Computed properties of W4MoS7Se3 (Cm)

The starting structure is that of WS2 (R3m), with 1/5 of the W replaced by Mo and 3/10 of the S replaced by Se in one ordered arrangement.

We optimised the atoms and lattice with plane-wave r2SCAN+D3(BJ) in our DFT code, keeping the symmetry. We then ran the hybrid HSE06+D3(BJ) (our DFT code) on the result. For comparison we relaxed it with rVV10 (our DFT code).

Computing times, on virtual CPUs of a shared Intel Xeon server
Method | k-points | One run
r2SCAN+D3(BJ) (our DFT code) | 7×4×7 | 1.7 min on 6 CPUs
r2SCAN+D3(BJ) (VASP) | 7×4×7 | not given
rVV10 (our DFT code) | 7×4×7 | 3.1 min on 2 CPUs
r2SCAN+rVV10+SOC (our DFT code) | 7×4×7 | 4.1 min on 6 CPUs
HSE06+D3(BJ) (our DFT code) | 4×2×4 | 2.9 min on 2 CPUs
HSEsol+SOC (our DFT code) | 4×2×4 | 7 min on 8 CPUs
One run is the wall time to compute the 15-atom cell from scratch, at fixed geometry with those k-points, plus any analysis of its bands, orbitals and charges, which differs between methods.

Spin-orbit coupling is left out of the properties listed below, though the crystal holds W. The formation energy's elemental references include the S8 molecule.

The crystal is monoclinic (Cm). Its primitive cell in fractional coordinates:
a, b, c = 3.209, 6.596, 13.738 Å; α, β, γ = 101.83°, 96.71°, 90°
S 0.8826 0.5187 0.7651
S 0.8498 0.9413 0.6995
S 0.2834 0.3157 0.5667
S 0.2519 0.7427 0.5037
S 0.6837 0.1221 0.3675
S 0.0516 0.3378 0.1032
S 0.4811 0.7205 0.9622
Se 0.6506 0.5643 0.3013
Se 0.084 0.8945 0.168
Se 0.4488 0.1658 0.8976
Mo 0.8001 0.5949 0.6003
W 0.202 0.3987 0.404
W 0.6008 0.1961 0.2016
W 0.9996 0.9968 0.9992
W 0.3988 0.7971 0.7976

Band gap (eV): r2SCAN+D3(BJ) gives 1.13, HSE06+D3(BJ) gives 1.54, rVV10 gives 0.94
Formation energy (eV/atom): r2SCAN+D3(BJ) gives −0.896, rVV10 gives −0.779
Volume per atom (Å³): r2SCAN+D3(BJ) gives 18.84, rVV10 gives 19.51
Harmonic-mean hole mass (m_e): r2SCAN+D3(BJ) gives 0.73, rVV10 gives 0.77

In r2SCAN+D3(BJ) the gap is indirect.

At 0 K, the machine-learned potential PET-OMat-S+D3(BJ) finds no imaginary vibration in a supercell of 30 atoms.